Trigonal CoPtFe from first principles

CoPtFe was modelled from CoPtNi (P3m1; itself made from Ni by substitution) by replacing Ni by Fe.

Structure relaxed by PBEsol in the program VASP. Relaxed separately: the machine-learned potential PET-OMat-S.

Computing times, on virtual CPUs of a shared server
Method | k-points | One run
PBEsol (VASP) | 17×17×6 | 3.2 min on 2 CPUs
PET-OMat-S | n/a | 1.1 s on 1 CPU
One run is the wall time to compute the 3-atom cell from scratch, at fixed geometry with those k-points, plus any analysis of its bands, orbitals and charges, which differs between methods.

The density of states is a broadened average over interpolated bands, and can be 20% or more from the value at the Fermi level itself. The Fermi velocity is from interpolated bands, which at times puts it 10 to 20% too low. The spins were started parallel, and another order may lie lower.

The crystal is trigonal (P3m1). Its primitive cell in fractional coordinates:
a, b, c = 2.65, 2.65, 6.206 Å; α, β, γ = 90°, 90°, 120°
Co 0.6667 0.3333 0.3164
Fe 0 0 0.016
Pt 0.3333 0.6667 0.6675

At 0 K, PET-OMat-S finds almost no stiffness against one strain.

Formation energy (eV/atom): PBEsol gives 0.017, PET-OMat-S gives −0.022
Spin moment per atom (μB): PBEsol gives 1.54
Volume per atom (Å³): PBEsol gives 12.58, PET-OMat-S gives 13.09
Density of states at E_F (states/eV per atom): PBEsol gives 1.19
Mean Fermi velocity (10⁵ m/s): PBEsol gives 2.7

It has no band gap in PBEsol, and the states at the Fermi level are mainly Co d and Fe d.